Relaxed structures: SiGe

In SiGe, every Ge atom was replaced by C or Sn. Each began in the structure of SiGe, and the atoms and the lattice relaxed within its symmetry.

SiC (Pmma), unstable to distortion according to a learned potential, relaxed in LDA (VASP):
{"group": "Pmma", "cell": {"a": 2.596, "b": 3.385, "c": 4.749}, "sites": [["C", "2f", 0.25, 0.5, 0.41], ["Si", "2e", 0.25, 0, 0.2107]]}

SiSn (Pmma), relaxed in LDA (VASP):
{"group": "Pmma", "cell": {"a": 4.144, "b": 4.221, "c": 5.979}, "sites": [["Si", "2e", 0.25, 0, 0.1041], ["Sn", "2f", 0.25, 0.5, 0.3505]]}
